Crystal record: Ba3Ca2Nb4O15 (P3m1)

This crystal was modelled from Ba5Nb4O15 (P-3m1) by replacing 40% of the Ba by Sr in an ordered pattern, then replacing Sr by Ca.

Method
HSE06: hybrid DFT (VASP), gave the structure
r2SCAN: meta-GGA DFT (VASP), relaxed for itself
SevenNet-0+D3(BJ): machine-learned potential, relaxed for itself

Computing times, on virtual CPUs of a shared Intel Xeon server
Method | k-points | One run
HSE06 (VASP) | 3×3×2 | not given
r2SCAN (VASP) | 4×4×2 | not given
TASK (GPAW) | 4×4×2 | 12 min on 4 CPUs
DD-PBE0 (VASP) | 3×3×1 | not given
SevenNet-0+D3(BJ) | n/a | under 1 s on 1 CPU
One run is the wall time to compute the 24-atom cell from scratch, at fixed geometry with those k-points, plus any analysis of its bands, orbitals and charges, which differs between methods. One run of DD-PBE0 (VASP) leaves out the run for its permittivity. Semilocal runs correct the energies, forces and stresses of HSE06 (VASP) for a coarse k-mesh, and a single run's time leaves them out.

A machine-learned potential finds that this structure, once disturbed, distorts and gains at least 24 meV per atom. The HSE06 k-mesh is coarse, which can put its gap about 0.05 eV off.

Properties
Property | Method and value
Band gap (eV) | HSE06 gives 4.10, r2SCAN gives 3.06
Formation energy (eV/atom) | HSE06 gives −3.031, r2SCAN gives −3.205, SevenNet-0+D3(BJ) gives −2.897
Volume per atom (Å³) | HSE06 gives 13.67, r2SCAN gives 13.78, SevenNet-0+D3(BJ) gives 14.08
Harmonic-mean electron mass (m_e) | r2SCAN gives 0.948

In HSE06 the gap is nearly direct; the valence edge is mainly O p; the conduction edge is mainly Nb d.

Stability
At 0 K, SevenNet-0+D3(BJ) finds it unstable, with imaginary vibration at the zone centre (down to 179i cm⁻¹).

Structure
The crystal is trigonal, P3m1 (No. 156), with a = 5.708 Å, c = 11.630 Å. Its sites are O 3d (1/2, 0.0000, 0.0033), 3d (0.1650, 0.3300, 0.3921), 3d (0.3297, 0.1648, 0.6114), 3d (0.1645, 0.3291, 0.8156), 3d (0.3334, 0.1667, 0.1934); Nb 1a (0, 0, 0.3173), 1a (0, 0, 0.6818), 1b (1/3, 2/3, 0.8959), 1c (2/3, 1/3, 0.1046); Ca 1a (0, 0, 0.9910), 1b (1/3, 2/3, 0.5356); Ba 1b (1/3, 2/3, 0.2058), 1c (2/3, 1/3, 0.7893), 1c (2/3, 1/3, 0.4311).